Relaxed structures: In2O3

In In2O3, every In atom was replaced by Sc or Y. Each began in the structure of In2O3, and the atoms and the lattice relaxed within its symmetry.

Y2O3 (R-3c), held on the lattice of In2O3, relaxed in PBEsol (VASP):
{"group": "R-3c", "cell": {"a": 5.518, "c": 14.55}, "sites": [["O", "18e", 0, 0.2896, 0.25], ["Y", "12c", 0, 0, 0.1399]]}
